Relaxed structures: Pd3Sn

Biaxial strain was applied to Pd3Sn in the (001) plane. Positive strain is tensile. The atoms and the rest of the lattice relaxed, so that the only stress is the imposed one.

Pd3Sn (Pm-3m), relaxed in HSE06 (our DFT code):
{"group": "Pm-3m", "cell": {"a": 4.001}, "sites": [["Pd", "3c", 0, 0.5, 0.5], ["Sn", "1a", 0, 0, 0]]}

Pd3Sn (Pm-3m), relaxed in vdW-DF-C09 (SIESTA):
{"group": "Pm-3m", "cell": {"a": 3.991}, "sites": [["Pd", "3c", 0, 0.5, 0.5], ["Sn", "1a", 0, 0, 0]]}

Pd3Sn (Pm-3m), -1% biaxial strain in the (001) plane, relaxed in r2SCAN (our DFT code):
{"group": "P4/mmm", "cell": {"a": 3.962, "c": 4.048}, "sites": [["Pd", "1c", 0.5, 0.5, 0], ["Pd", "2e", 0, 0.5, 0.5], ["Sn", "1a", 0, 0, 0]]}

Pd3Sn (Pm-3m), -1% biaxial strain in the (001) plane, relaxed in PBEsol (our DFT code):
{"group": "P4/mmm", "cell": {"a": 3.935, "c": 4.023}, "sites": [["Pd", "1c", 0.5, 0.5, 0], ["Pd", "2e", 0, 0.5, 0.5], ["Sn", "1a", 0, 0, 0]]}

Pd3Sn (Pm-3m), -1% biaxial strain in the (001) plane, relaxed in LDA (VASP):
{"group": "P4/mmm", "cell": {"a": 3.905, "c": 3.994}, "sites": [["Pd", "1c", 0.5, 0.5, 0], ["Pd", "2e", 0, 0.5, 0.5], ["Sn", "1a", 0, 0, 0]]}

Pd3Sn (Pm-3m), -1% biaxial strain in the (001) plane, relaxed in TM (VASP):
{"group": "P4/mmm", "cell": {"a": 3.943, "c": 4.029}, "sites": [["Pd", "1c", 0.5, 0.5, 0], ["Pd", "2e", 0, 0.5, 0.5], ["Sn", "1a", 0, 0, 0]]}

Pd3Sn (Pm-3m), -1% biaxial strain in the (001) plane, relaxed in LAK (VASP):
{"group": "P4/mmm", "cell": {"a": 4.066, "c": 4.156}, "sites": [["Pd", "1c", 0.5, 0.5, 0], ["Pd", "2e", 0, 0.5, 0.5], ["Sn", "1a", 0, 0, 0]]}

Pd3Sn (Pm-3m), -1% biaxial strain in the (001) plane, relaxed in HSE06 (our DFT code):
{"group": "P4/mmm", "cell": {"a": 3.961, "c": 4.051}, "sites": [["Pd", "1c", 0.5, 0.5, 0], ["Pd", "2e", 0, 0.5, 0.5], ["Sn", "1a", 0, 0, 0]]}

Pd3Sn (Pm-3m), -1% biaxial strain in the (001) plane, relaxed in vdW-DF-C09 (SIESTA):
{"group": "P4/mmm", "cell": {"a": 3.951, "c": 4.04}, "sites": [["Pd", "1c", 0.5, 0.5, 0], ["Pd", "2e", 0, 0.5, 0.5], ["Sn", "1a", 0, 0, 0]]}

Pd3Sn (Pm-3m), -2% biaxial strain in the (001) plane, relaxed in r2SCAN (our DFT code):
{"group": "P4/mmm", "cell": {"a": 3.922, "c": 4.096}, "sites": [["Pd", "1c", 0.5, 0.5, 0], ["Pd", "2e", 0, 0.5, 0.5], ["Sn", "1a", 0, 0, 0]]}

Pd3Sn (Pm-3m), -2% biaxial strain in the (001) plane, relaxed in PBEsol (our DFT code):
{"group": "P4/mmm", "cell": {"a": 3.895, "c": 4.068}, "sites": [["Pd", "1c", 0.5, 0.5, 0], ["Pd", "2e", 0, 0.5, 0.5], ["Sn", "1a", 0, 0, 0]]}

Pd3Sn (Pm-3m), -2% biaxial strain in the (001) plane, relaxed in LDA (VASP):
{"group": "P4/mmm", "cell": {"a": 3.866, "c": 4.039}, "sites": [["Pd", "1c", 0.5, 0.5, 0], ["Pd", "2e", 0, 0.5, 0.5], ["Sn", "1a", 0, 0, 0]]}

Pd3Sn (Pm-3m), -2% biaxial strain in the (001) plane, relaxed in TM (VASP):
{"group": "P4/mmm", "cell": {"a": 3.903, "c": 4.072}, "sites": [["Pd", "1c", 0.5, 0.5, 0], ["Pd", "2e", 0, 0.5, 0.5], ["Sn", "1a", 0, 0, 0]]}

Pd3Sn (Pm-3m), -2% biaxial strain in the (001) plane, relaxed in LAK (VASP):
{"group": "P4/mmm", "cell": {"a": 4.025, "c": 4.203}, "sites": [["Pd", "1c", 0.5, 0.5, 0], ["Pd", "2e", 0, 0.5, 0.5], ["Sn", "1a", 0, 0, 0]]}

Pd3Sn (Pm-3m), -2% biaxial strain in the (001) plane, relaxed in HSE06 (our DFT code):
{"group": "P4/mmm", "cell": {"a": 3.921, "c": 4.078}, "sites": [["Pd", "1c", 0.5, 0.5, 0], ["Pd", "2e", 0, 0.5, 0.5], ["Sn", "1a", 0, 0, 0]]}

Pd3Sn (Pm-3m), -2% biaxial strain in the (001) plane, relaxed in vdW-DF-C09 (SIESTA):
{"group": "P4/mmm", "cell": {"a": 3.911, "c": 4.085}, "sites": [["Pd", "1c", 0.5, 0.5, 0], ["Pd", "2e", 0, 0.5, 0.5], ["Sn", "1a", 0, 0, 0]]}

Pd3Sn (Pm-3m), -3% biaxial strain in the (001) plane, relaxed in r2SCAN (our DFT code):
{"group": "P4/mmm", "cell": {"a": 3.882, "c": 4.14}, "sites": [["Pd", "1c", 0.5, 0.5, 0], ["Pd", "2e", 0, 0.5, 0.5], ["Sn", "1a", 0, 0, 0]]}

Pd3Sn (Pm-3m), -3% biaxial strain in the (001) plane, relaxed in PBEsol (our DFT code):
{"group": "P4/mmm", "cell": {"a": 3.855, "c": 4.112}, "sites": [["Pd", "1c", 0.5, 0.5, 0], ["Pd", "2e", 0, 0.5, 0.5], ["Sn", "1a", 0, 0, 0]]}

Pd3Sn (Pm-3m), -3% biaxial strain in the (001) plane, relaxed in LDA (VASP):
{"group": "P4/mmm", "cell": {"a": 3.826, "c": 4.083}, "sites": [["Pd", "1c", 0.5, 0.5, 0], ["Pd", "2e", 0, 0.5, 0.5], ["Sn", "1a", 0, 0, 0]]}

Pd3Sn (Pm-3m), -3% biaxial strain in the (001) plane, relaxed in TM (VASP):
{"group": "P4/mmm", "cell": {"a": 3.863, "c": 4.116}, "sites": [["Pd", "1c", 0.5, 0.5, 0], ["Pd", "2e", 0, 0.5, 0.5], ["Sn", "1a", 0, 0, 0]]}

Pd3Sn (Pm-3m), -3% biaxial strain in the (001) plane, relaxed in LAK (VASP):
{"group": "P4/mmm", "cell": {"a": 3.984, "c": 4.251}, "sites": [["Pd", "1c", 0.5, 0.5, 0], ["Pd", "2e", 0, 0.5, 0.5], ["Sn", "1a", 0, 0, 0]]}

Pd3Sn (Pm-3m), -3% biaxial strain in the (001) plane, relaxed in HSE06 (our DFT code):
{"group": "P4/mmm", "cell": {"a": 3.881, "c": 4.123}, "sites": [["Pd", "1c", 0.5, 0.5, 0], ["Pd", "2e", 0, 0.5, 0.5], ["Sn", "1a", 0, 0, 0]]}

Pd3Sn (Pm-3m), -3% biaxial strain in the (001) plane, relaxed in vdW-DF-C09 (SIESTA):
{"group": "P4/mmm", "cell": {"a": 3.871, "c": 4.13}, "sites": [["Pd", "1c", 0.5, 0.5, 0], ["Pd", "2e", 0, 0.5, 0.5], ["Sn", "1a", 0, 0, 0]]}

Pd3Sn (Pm-3m), -3% biaxial strain in the (001) plane, other dimensions held, relaxed in r2SCAN (our DFT code):
{"group": "P4/mmm", "cell": {"a": 3.882, "c": 4.002}, "sites": [["Pd", "1c", 0.5, 0.5, 0], ["Pd", "2e", 0, 0.5, 0.5], ["Sn", "1a", 0, 0, 0]]}

Pd3Sn (Pm-3m), -3% biaxial strain in the (001) plane, other dimensions held, relaxed in PBEsol (our DFT code):
{"group": "P4/mmm", "cell": {"a": 3.855, "c": 3.974}, "sites": [["Pd", "1c", 0.5, 0.5, 0], ["Pd", "2e", 0, 0.5, 0.5], ["Sn", "1a", 0, 0, 0]]}

Pd3Sn (Pm-3m), -3% biaxial strain in the (001) plane, other dimensions held, relaxed in LDA (VASP):
{"group": "P4/mmm", "cell": {"a": 3.826, "c": 3.945}, "sites": [["Pd", "1c", 0.5, 0.5, 0], ["Pd", "2e", 0, 0.5, 0.5], ["Sn", "1a", 0, 0, 0]]}

Pd3Sn (Pm-3m), -3% biaxial strain in the (001) plane, other dimensions held, relaxed in TM (VASP):
{"group": "P4/mmm", "cell": {"a": 3.863, "c": 3.982}, "sites": [["Pd", "1c", 0.5, 0.5, 0], ["Pd", "2e", 0, 0.5, 0.5], ["Sn", "1a", 0, 0, 0]]}

Pd3Sn (Pm-3m), -3% biaxial strain in the (001) plane, other dimensions held, relaxed in LAK (VASP):
{"group": "P4/mmm", "cell": {"a": 3.984, "c": 4.107}, "sites": [["Pd", "1c", 0.5, 0.5, 0], ["Pd", "2e", 0, 0.5, 0.5], ["Sn", "1a", 0, 0, 0]]}

Pd3Sn (Pm-3m), -3% biaxial strain in the (001) plane, other dimensions held, relaxed in HSE06 (our DFT code):
{"group": "P4/mmm", "cell": {"a": 3.881, "c": 4.001}, "sites": [["Pd", "1c", 0.5, 0.5, 0], ["Pd", "2e", 0, 0.5, 0.5], ["Sn", "1a", 0, 0, 0]]}

Pd3Sn (Pm-3m), -3% biaxial strain in the (001) plane, other dimensions held, relaxed in vdW-DF-C09 (SIESTA):
{"group": "P4/mmm", "cell": {"a": 3.871, "c": 3.991}, "sites": [["Pd", "1c", 0.5, 0.5, 0], ["Pd", "2e", 0, 0.5, 0.5], ["Sn", "1a", 0, 0, 0]]}
